Monoclinic Ba2OHI from first principles

The starting structure is a calculated one from the Alexandria database (agm004992261).

Method
We optimised the atoms and lattice with plane-wave HSE06 in our DFT code, keeping the symmetry. For comparison we relaxed it with r2SCAN (our DFT code) and the machine-learned potential MACE-MPA-0.

Computing times, on virtual CPUs of a shared AMD EPYC server
Method | k-points | One run
HSE06 (our DFT code) | 7×7×7 | 61 s on 12 CPUs
r2SCAN (our DFT code) | 7×7×7 | 2.3 min on 1 CPU
r2SCAN+D3(BJ)-ATM (our DFT code) | 7×7×7 | 61 s on 2 CPUs
OFR2 (VASP) | 7×7×7 | not given
HISS (our DFT code) | 4×4×4 | 82 s on 2 CPUs
MACE-MPA-0 | n/a | under 1 s on 1 CPU
One run is the wall time to compute the 10-atom cell from scratch, at fixed geometry with those k-points, plus any analysis of its bands, orbitals and charges, which differs between methods. Semilocal runs correct the energies, forces and stresses of HISS (our DFT code) for a coarse k-mesh, and a single run's time leaves them out.

Spin-orbit coupling is left out of the properties listed below, though the crystal holds I. The formation energy's elemental references include the I2 molecule.

Structure
The crystal is monoclinic (C2/m). Its primitive cell in JSON:
{"lattice_angstrom": [[0.0, -4.3489, 0.0], [-7.1621, 2.1744, -0.022], [-1.708, 2.1744, -9.2845]], "species": ["H", "H", "O", "O", "I", "I", "Ba", "Ba", "Ba", "Ba"], "fractional": [[0.8475, 0.6273, 0.0677], [0.1525, 0.3727, 0.9323], [0.5329, 0.8913, 0.1745], [0.4671, 0.1087, 0.8255], [0.6694, 0.7036, 0.6353], [0.3306, 0.2964, 0.3647], [0.961, 0.223, 0.6989], [0.039, 0.777, 0.3011], [0.6498, 0.2396, 0.06], [0.3502, 0.7604, 0.94]]}

Properties
Property | HSE06 | r2SCAN | MACE-MPA-0
Band gap (eV) | 4.21 | 3.36 | n/a
Formation energy (eV/atom) | −1.916 | −2.047 | −1.882
Volume per atom (Å³) | 28.90 | 28.83 | 29.84
Bulk modulus (GPa) | n/a | n/a | 27
Harmonic-mean electron mass (m_e) | n/a | 1.214 | n/a
Harmonic-mean hole mass (m_e) | n/a | 2.33 | n/a

In HSE06 the gap is indirect.

Stability
At 0 K, PBEsol in our DFT code finds no imaginary vibration at the zone centre.